Relaxed structures: GaIn2BP4

In GaIn2BP4, every In atom was replaced by Sc, Y or Sb. Each began in the structure of GaIn2BP4, and the atoms and the lattice relaxed within its symmetry.

GaIn2BP4 (Pm), relaxed in r2SCAN:
{"group": "Pm", "cell": {"a": 5.484, "b": 3.805, "c": 7.761, "beta": 90.03}, "sites": [["B", "1a", 0.0176, 0, 0.5083], ["Ga", "1b", 0.5029, 0.5, 0.7223], ["In", "1a", 0.9992, 0, 0.9925], ["In", "1b", 0.504, 0.5, 0.2766], ["P", "1a", 0.2072, 0, 0.2907], ["P", "1a", 0.2461, 0, 0.7085], ["P", "1b", 0.7037, 0.5, 0.9864], ["P", "1b", 0.8193, 0.5, 0.5147]]}

GaSc2BP4 (Pm), relaxed in PBEsol:
{"group": "Pm", "cell": {"a": 4.029, "b": 3.671, "c": 8.975, "beta": 90.47}, "sites": [["B", "1a", 0.9687, 0, 0.4924], ["Ga", "1b", 0.4519, 0.5, 0.7467], ["P", "1a", 0.1203, 0, 0.7009], ["P", "1a", 0.1973, 0, 0.2964], ["P", "1b", 0.6806, 0.5, 0.982], ["P", "1b", 0.7216, 0.5, 0.528], ["Sc", "1a", 0.1669, 0, 0.9937], ["Sc", "1b", 0.6926, 0.5, 0.2599]]}

GaSc2BP4 (Pm), relaxed in HSE06:
{"group": "Pm", "cell": {"a": 4.127, "b": 3.69, "c": 9.082, "beta": 90.35}, "sites": [["B", "1a", 0.9847, 0, 0.497], ["Ga", "1b", 0.4717, 0.5, 0.2588], ["P", "1a", 0.1459, 0, 0.2939], ["P", "1a", 0.1778, 0, 0.7039], ["P", "1b", 0.6668, 0.5, 0.0191], ["P", "1b", 0.7412, 0.5, 0.4753], ["Sc", "1a", 0.1518, 0, 0.0091], ["Sc", "1b", 0.6601, 0.5, 0.7429]]}

GaY2BP4 (Pm), unstable to distortion according to a learned potential, relaxed in r2SCAN:
{"group": "Pm", "cell": {"a": 4.275, "b": 3.907, "c": 9.314, "beta": 90.4}, "sites": [["B", "1a", 0.99, 0, 0.499], ["Ga", "1b", 0.4643, 0.5, 0.7348], ["P", "1a", 0.1559, 0, 0.2976], ["P", "1a", 0.1727, 0, 0.6896], ["P", "1b", 0.6402, 0.5, 0.9779], ["P", "1b", 0.7906, 0.5, 0.5455], ["Y", "1a", 0.1341, 0, 0.9832], ["Y", "1b", 0.6521, 0.5, 0.2724]]}

GaY2BP4 (Pm), unstable to distortion according to a learned potential, relaxed in PBEsol:
{"group": "Pm", "cell": {"a": 4.158, "b": 3.905, "c": 9.169, "beta": 90.88}, "sites": [["B", "1a", 0.9694, 0, 0.4894], ["Ga", "1b", 0.444, 0.5, 0.7358], ["P", "1a", 0.1426, 0, 0.686], ["P", "1a", 0.1713, 0, 0.2967], ["P", "1b", 0.6501, 0.5, 0.9788], ["P", "1b", 0.8072, 0.5, 0.5536], ["Y", "1a", 0.1435, 0, 0.9851], ["Y", "1b", 0.6718, 0.5, 0.2747]]}

GaY2BP4 (Pm), unstable to distortion according to a learned potential, relaxed in HSE06:
{"group": "Pm", "cell": {"a": 4.26, "b": 3.901, "c": 9.301, "beta": 90.39}, "sites": [["B", "1a", 0.9905, 0, 0.4988], ["Ga", "1b", 0.4637, 0.5, 0.7339], ["P", "1a", 0.1566, 0, 0.2978], ["P", "1a", 0.1679, 0, 0.6905], ["P", "1b", 0.6406, 0.5, 0.9785], ["P", "1b", 0.7932, 0.5, 0.5449], ["Y", "1a", 0.1344, 0, 0.9832], ["Y", "1b", 0.6532, 0.5, 0.2724]]}

GaSb2BP4 (Pm), relaxed in PBEsol:
{"group": "Pm", "cell": {"a": 5.038, "b": 3.611, "c": 9.37, "beta": 98.28}, "sites": [["B", "1a", 0.9896, 0, 0.5227], ["Ga", "1b", 0.5404, 0.5, 0.7191], ["P", "1a", 0.1133, 0, 0.3334], ["P", "1a", 0.2484, 0, 0.6989], ["P", "1b", 0.7677, 0.5, 0.9549], ["P", "1b", 0.7808, 0.5, 0.5246], ["Sb", "1a", 0.1164, 0, 0.9566], ["Sb", "1b", 0.4434, 0.5, 0.2897]]}

GaSb2BP4 (Pm), relaxed in HSE06:
{"group": "Pm", "cell": {"a": 5.1, "b": 3.624, "c": 9.764, "beta": 97.78}, "sites": [["B", "1a", 0.9914, 0, 0.5276], ["Ga", "1b", 0.5364, 0.5, 0.7142], ["P", "1a", 0.1242, 0, 0.3478], ["P", "1a", 0.2462, 0, 0.697], ["P", "1b", 0.7687, 0.5, 0.9382], ["P", "1b", 0.7808, 0.5, 0.5279], ["Sb", "1a", 0.1078, 0, 0.9412], ["Sb", "1b", 0.4444, 0.5, 0.3061]]}

GaY2BP4 (Pm), held on the lattice of GaIn2BP4, relaxed in r2SCAN:
{"group": "Pm", "cell": {"a": 5.482, "b": 3.806, "c": 7.762, "beta": 90.03}, "sites": [["B", "1a", 0.0468, 0, 0.4927], ["Ga", "1b", 0.5375, 0.5, 0.7484], ["P", "1a", 0.1383, 0, 0.249], ["P", "1a", 0.3255, 0, 0.6571], ["P", "1b", 0.6613, 0.5, 0.0277], ["P", "1b", 0.8744, 0.5, 0.554], ["Y", "1a", 0.9712, 0, 0.9247], ["Y", "1b", 0.445, 0.5, 0.3464]]}

GaY2BP4 (Pm), held on the lattice of GaIn2BP4, relaxed in PBEsol:
{"group": "Pm", "cell": {"a": 5.462, "b": 3.779, "c": 7.72, "beta": 90.02}, "sites": [["B", "1a", 0.0258, 0, 0.5005], ["Ga", "1b", 0.508, 0.5, 0.7614], ["P", "1a", 0.117, 0, 0.2522], ["P", "1a", 0.3477, 0, 0.6197], ["P", "1b", 0.6792, 0.5, 0.0308], ["P", "1b", 0.8742, 0.5, 0.5861], ["Y", "1a", 0.9896, 0, 0.9028], ["Y", "1b", 0.4586, 0.5, 0.3465]]}

GaY2BP4 (Pm), held on the lattice of GaIn2BP4, relaxed in HSE06:
{"group": "Pm", "cell": {"a": 5.482, "b": 3.798, "c": 7.749, "beta": 90.03}, "sites": [["B", "1a", 0.044, 0, 0.4928], ["Ga", "1b", 0.5362, 0.5, 0.7489], ["P", "1a", 0.1391, 0, 0.2492], ["P", "1a", 0.3243, 0, 0.6553], ["P", "1b", 0.664, 0.5, 0.0282], ["P", "1b", 0.8737, 0.5, 0.5538], ["Y", "1a", 0.9731, 0, 0.9252], ["Y", "1b", 0.4455, 0.5, 0.3465]]}
